Relaxed structures: Ni5Si

The outermost plane of Ni on both faces of a (010) film of Ni5Si was replaced by Co, Cu or Pt. The film has 18 atoms in its cell. They relaxed, at the in-plane lattice that an earlier step gave it.

A (010) film of Ni5Si, about 11 Å thick, spin-polarized, relaxed in PBEsol:
18
Lattice="4.8843 0 0 0 3.487 0 0 0 22.7256" pbc="T T F"
Ni 0.65 1.743 6.573
Ni 3.025 1.743 6.594
Si 1.839 0 7.697
Ni 4.276 0 7.688
Ni 0.618 1.743 8.916
Ni 3.058 1.743 8.958
Ni 1.821 0 10.139
Ni 4.26 0 10.167
Ni 0.623 1.743 11.363
Si 3.058 1.743 11.363
Ni 1.821 0 12.586
Ni 4.26 0 12.558
Ni 0.618 1.743 13.81
Ni 3.058 1.743 13.768
Si 1.839 0 15.029
Ni 4.276 0 15.038
Ni 3.025 1.743 16.131
Ni 0.65 1.743 16.153

A (010) film of Ni5Si, about 11 Å thick, spin-polarized, relaxed in r2SCAN (doubtful):
18
Lattice="4.8843 0 0 0 3.487 0 0 0 22.7256" pbc="T T F"
Ni 0.687 1.743 6.563
Ni 3.056 1.743 6.553
Si 1.852 0 7.675
Ni 4.276 0 7.669
Ni 0.601 1.743 8.895
Ni 3.038 1.743 8.937
Ni 1.812 0 10.135
Ni 4.245 0 10.169
Ni 0.605 1.743 11.363
Si 3.034 1.743 11.363
Ni 1.812 0 12.591
Ni 4.245 0 12.557
Ni 0.601 1.743 13.831
Ni 3.038 1.743 13.789
Si 1.852 0 15.05
Ni 4.276 0 15.057
Ni 0.687 1.743 16.162
Ni 3.056 1.743 16.172

A (010) film of Ni5Si, about 11 Å thick, with Co for the outermost Ni, spin-polarized, relaxed in PBEsol:
18
Lattice="4.8843 0 0 0 3.487 0 0 0 22.5797" pbc="T T F"
Co 0.687 1.743 6.498
Co 3.05 1.743 6.498
Ni 4.273 0 7.562
Si 1.838 0 7.654
Ni 0.605 1.743 8.833
Ni 3.049 1.743 8.857
Ni 1.813 0 10.07
Ni 4.25 0 10.09
Ni 0.606 1.743 11.29
Si 3.038 1.743 11.29
Ni 1.813 0 12.509
Ni 4.25 0 12.489
Ni 0.605 1.743 13.747
Ni 3.049 1.743 13.723
Si 1.838 0 14.926
Ni 4.273 0 15.017
Co 0.687 1.743 16.082
Co 3.05 1.743 16.082

A (010) film of Ni5Si, about 11 Å thick, with Co for the outermost Ni, spin-polarized, relaxed in r2SCAN (doubtful):
18
Lattice="4.8843 0 0 0 3.487 0 0 0 22.5797" pbc="T T F"
Co 0.764 1.743 6.401
Co 3.129 1.743 6.501
Ni 4.262 0 7.563
Si 1.819 0 7.658
Ni 0.586 1.743 8.788
Ni 3.019 1.743 8.865
Ni 1.789 0 10.071
Ni 4.226 0 10.087
Ni 0.576 1.743 11.29
Si 3.009 1.743 11.29
Ni 1.789 0 12.509
Ni 4.226 0 12.493
Ni 3.019 1.743 13.714
Ni 0.586 1.743 13.792
Si 1.819 0 14.921
Ni 4.262 0 15.017
Co 3.129 1.743 16.079
Co 0.764 1.743 16.179

A (010) film of Ni5Si, about 11 Å thick, with Cu for the outermost Ni, relaxed in PBEsol:
18
Lattice="4.8843 0 0 0 3.487 0 0 0 22.5797" pbc="T T F"
Cu 0.633 1.743 6.408
Cu 3.056 1.743 6.425
Ni 4.282 0 7.594
Si 1.845 0 7.73
Ni 0.619 1.743 8.825
Ni 3.058 1.743 8.859
Ni 1.818 0 10.083
Ni 4.253 0 10.083
Ni 0.601 1.743 11.29
Si 3.045 1.743 11.29
Ni 1.818 0 12.497
Ni 4.253 0 12.497
Ni 3.058 1.743 13.721
Ni 0.619 1.743 13.754
Si 1.845 0 14.85
Ni 4.282 0 14.985
Cu 0.633 1.743 16.171
Cu 3.056 1.743 16.154

A (010) film of Ni5Si, about 11 Å thick, with Cu for the outermost Ni, relaxed in r2SCAN:
18
Lattice="4.8843 0 0 0 3.487 0 0 0 22.5797" pbc="T T F"
Cu 0.633 1.743 6.393
Cu 3.056 1.743 6.413
Ni 4.284 0 7.581
Si 1.846 0 7.726
Ni 0.621 1.743 8.814
Ni 3.057 1.743 8.851
Ni 1.819 0 10.082
Ni 4.25 0 10.082
Ni 0.599 1.743 11.29
Si 3.043 1.743 11.29
Ni 1.819 0 12.498
Ni 4.25 0 12.498
Ni 3.057 1.743 13.729
Ni 0.621 1.743 13.765
Si 1.846 0 14.854
Ni 4.284 0 14.999
Cu 0.633 1.743 16.187
Cu 3.056 1.743 16.167

A (010) film of Ni5Si, about 11 Å thick, with Pt for the outermost Ni, spin-polarized, relaxed in PBEsol:
18
Lattice="4.8843 0 0 0 3.487 0 0 0 22.5797" pbc="T T F"
Pt 0.509 1.743 6.12
Pt 2.946 1.743 6.418
Si 1.789 0 7.639
Ni 4.333 0 7.637
Ni 0.67 1.743 8.819
Ni 3.106 1.743 8.928
Ni 1.854 0 10.066
Ni 4.301 0 10.101
Ni 0.662 1.743 11.29
Si 3.095 1.743 11.29
Ni 1.854 0 12.514
Ni 4.301 0 12.479
Ni 3.106 1.743 13.652
Ni 0.67 1.743 13.761
Si 1.789 0 14.941
Ni 4.333 0 14.943
Pt 2.946 1.743 16.161
Pt 0.509 1.743 16.46

A (010) film of Ni5Si, about 11 Å thick, with Pt for the outermost Ni, spin-polarized, relaxed in r2SCAN (doubtful):
18
Lattice="4.8843 0 0 0 3.487 0 0 0 22.5797" pbc="T T F"
Pt 0.521 1.743 6.099
Pt 2.958 1.743 6.38
Si 1.798 0 7.591
Ni 4.333 0 7.637
Ni 0.668 1.743 8.799
Ni 3.104 1.743 8.912
Ni 1.852 0 10.054
Ni 4.296 0 10.104
Ni 0.646 1.743 11.29
Si 3.069 1.743 11.29
Ni 1.852 0 12.526
Ni 4.296 0 12.475
Ni 3.104 1.743 13.667
Ni 0.668 1.743 13.781
Ni 4.333 0 14.942
Si 1.798 0 14.989
Pt 2.958 1.743 16.2
Pt 0.521 1.743 16.481
